Orthorhombic VAsSiO from first principles

This crystal was modelled from CrAsSiO (Pmc21) by replacing Cr by V.

Method
PBEsol: plane-wave DFT (VASP), gave the structure
PET-OMat-S: machine-learned potential, relaxed for itself
r2SCAN: meta-GGA DFT (GPAW), at the PBEsol geometry
SOGGA11: plane-wave DFT (VASP), relaxed for itself

Computing times, on virtual CPUs of a shared Intel Xeon server
Method | k-points | One run
PBEsol (VASP) | 10×7×7 | not given
SOGGA11 (VASP) | 10×7×7 | not given
r2SCAN (GPAW) | 10×7×7 | 15 min on 8 CPUs
PET-OMat-S | n/a | under 1 s on 1 CPU
PBEsol+DMFT (w2dynamics) | 10×6×6 | not given
One run is the wall time to compute the 8-atom cell from scratch, at fixed geometry with those k-points, plus any analysis of its bands, orbitals and charges, which differs between methods. DMFT's k-points and times are for primitive cells, which can have fewer atoms, and one run covers its bands and all the iterations of its loop.

A machine-learned potential finds that this structure, once disturbed, distorts and gains at least 151 meV per atom. SOGGA11 is a GGA of the Minnesota family, which keeps the gradient expansion to second order and was otherwise fitted to molecules. The density of states is a broadened average over interpolated bands, and can be 20% or more from the value at the Fermi level itself. Bulk VAsSiO was computed with parallel spins. At its relaxed geometry under PBEsol, the lower of two antiparallel starts ends within 15 meV per magnetic atom, so the true order is left open.

Structure
Orthorhombic, Pmma (No. 51), with a = 5.515 Å, b = 3.613 Å, c = 5.391 Å
O 2e (1/4, 0, 0.286)
Si 2f (1/4, 1/2, 0.300)
V 2a (0, 0, 0)
As 2f (3/4, 1/2, 0.241)

Properties
Formation energy (eV/atom): PBEsol gives −0.748, SOGGA11 gives −0.600
Spin moment per atom (μB): PBEsol gives 0.33, r2SCAN gives 0.51, SOGGA11 gives 0.33
Volume per atom (Å³): PBEsol gives 13.43, PET-OMat-S gives 15.01, SOGGA11 gives 14.05
Density of states at E_F (states/eV per atom): PBEsol gives 0.50, r2SCAN gives 0.33, SOGGA11 gives 0.56

It has no band gap in PBEsol, and the states at the Fermi level are mainly V d. The hybrid HSE06 in the program VASP has no result, as it failed a test of convergence. Dynamical mean-field theory (PBEsol+DMFT in w2dynamics; U = 5.8 eV and J = 0.64 eV on V d; a static U of 2 eV on As p and 8 eV on O p) describes the paramagnet at 600 K. Such results depend on U and J, and some true Mott insulators stay metals. The paramagnet is a bad metal, in which d electrons of V scatter too strongly to form quasiparticles, so it has no mass enhancement. It has unscreened d moments of up to 1.7 μB.

Stability
At 0 K, PET-OMat-S finds it unstable against strain.